Computed properties of Ru3Co2Cu (Pm)

The starting structure is that of Co (Fm-3m), with 1/2 of the Co replaced by Ru and 1/6 of the Co replaced by Cu in one ordered arrangement.

Structure relaxed by PBE in the program VASP.

Computing times, on virtual CPUs of a shared server
Method | k-points | One run
PBE (VASP) | 8×14×6 | 3.5 min on 8 CPUs
One run is the wall time to compute the 6-atom cell from scratch, at fixed geometry with those k-points, plus any analysis of its bands, orbitals and charges, which differs between methods.

The density of states is a broadened average over interpolated bands, and can be 20% or more from the value at the Fermi level itself. The spins were started parallel, and another order may lie lower. The k-mesh alone can make changes of about 3% in the density of states, so its trend here is hardly resolved.

data_Ru3Co2Cu
_symmetry_space_group_name_H-M 'Pm'
_symmetry_Int_Tables_number 6
_cell_length_a 4.481
_cell_length_b 2.633
_cell_length_c 6.424
_cell_angle_alpha 90
_cell_angle_beta 90.3
_cell_angle_gamma 90
loop_
_atom_site_label
_atom_site_fract_x
_atom_site_fract_y
_atom_site_fract_z
Co1 0.0022 0 0.0097
Co2 0.1529 0.5 0.3212
Cu1 0.8501 0.5 0.6751
Ru1 0.489 0.5 0.0025
Ru2 0.6607 0 0.3341
Ru3 0.3451 0 0.6575

Formation energy (eV/atom): PBE gives 0.223
Spin moment per atom (μB): PBE gives 0.48
Volume per atom (Å³): PBE gives 12.63
Density of states at E_F (states/eV per atom): PBE gives 1.30

It has no band gap in PBE, and the states at the Fermi level are mainly Ru d and Co d. The machine-learned potential SevenNet-l3i5 has no result, as it relaxes the parent to another structure.

In PBE it is unstable against its elements.